Relaxed structures: InS

The crystal structure of InS was changed from P63/mmc to C2/m, NiAs type or zinc blende. The composition was held, and the atoms and the lattice relaxed within each structure's symmetry.

InS (P63/mmc), started as NiAs type, unstable to distortion according to a learned potential, relaxed in PBE+D3(BJ) (GPAW):
{"group": "P6_3/mmc", "cell": {"a": 3.807, "c": 7.024}, "sites": [["In", "2a", 0, 0, 0], ["S", "2c", "1/3", "2/3", 0.25]]}

InS (F-43m), unstable to distortion according to a learned potential, relaxed in PBE+D3(BJ) (GPAW):
{"group": "F-43m", "cell": {"a": 6.222}, "sites": [["In", "4a", 0, 0, 0], ["S", "4d", 0.25, 0.25, 0.75]]}
